Computed properties of Cs2NiPdC4N4Br2 (I4/mmm)

This crystal was modelled from CsNiC2N2Br (I4/mmm) by replacing 50% of the Ni by Pd in an ordered pattern.

r2SCAN: meta-GGA DFT (VASP), gave the structure
HSE06: hybrid DFT (Quantum ESPRESSO), at the r2SCAN geometry
PBEsol: plane-wave DFT (VASP), relaxed for itself

Computing times, on virtual CPUs of a shared Intel Xeon server
Method | k-points | One run
r2SCAN (VASP) | 5×5×5 | not given
PBEsol (VASP) | 5×5×5 | not given
LAK (VASP) | 5×5×5 | not given
HSE06 (Quantum ESPRESSO) | 3×3×3 | 56 min on 16 CPUs
r2SCANh (VASP) | 2×2×2 | not given
PBEsol+DMFT (w2dynamics) | 6×6×6 | not given
One run is the wall time to compute the 14-atom cell from scratch, at fixed geometry with those k-points, plus any analysis of its bands, orbitals and charges, which differs between methods. Semilocal runs correct the energies, forces and stresses of r2SCANh (VASP) for a coarse k-mesh, and a single run's time leaves them out. DMFT's k-points and times are for primitive cells, which can have fewer atoms, and one run covers its bands and all the iterations of its loop.

The HSE06 k-mesh misses a band edge, which was reached by a step of 0.41 eV along the r2SCAN bands. The formation energy's elemental references include the Br2 molecule and diamond-cubic C. The spins were started parallel, and another order may lie lower.

The crystal is tetragonal (I4/mmm). Its primitive cell in extended XYZ format, in Å:
14
Lattice="-3.6497 3.6497 5.9261 3.6497 -3.6497 5.9261 3.6497 3.6497 -5.9261" pbc="T T T"
C 1.4 1.4 0
C 2.25 2.25 5.926
C 2.25 -2.25 5.926
C -2.25 2.25 5.926
N 2.223 2.223 0
N 1.426 1.426 5.926
N 1.426 -1.426 5.926
N -1.426 1.426 5.926
Pd 0 0 0
Ni 0 0 5.926
Br 0 0 3.309
Br 0 0 8.543
Cs 0 3.65 2.963
Cs 3.65 0 2.963

Property | r2SCAN | HSE06 | PBEsol
Band gap (eV) | 1.72 | 2.85 | 0.52
Formation energy (eV/atom) | −0.472 | n/a | −0.287
Spin moment per atom (μB) | 0.14 | 0.14 | 0.14
Volume per atom (Å³) | 22.55 | n/a | 21.68

In r2SCAN the valence edge is mainly Br p and Pd d; the conduction edge is mainly Ni d. Dynamical mean-field theory (PBEsol+DMFT in w2dynamics; U = 8.9 eV and J = 0.93 eV on Ni d; a static U of 3 eV on Br p and 6 eV on N p) describes the paramagnet at 600 K. Such results depend on U and J, and a gap is typically 0.6 eV off. The paramagnet is an insulator, whose states are 24% Ni d just below the gap and 42% just above. It has a gap of about 2.5 eV and unscreened d moments of up to 1.8 μB.

At 0 K, PBEsol finds no imaginary vibration at the zone centre, though the machine-learned potential SevenNet-0 finds it unstable, with imaginary vibration at the zone centre (down to 30i cm⁻¹). Its r2SCAN energy of mixing from CsNiC2N2Br and CsPdC2N2Br in the I4/mmm structure is −42 meV/atom.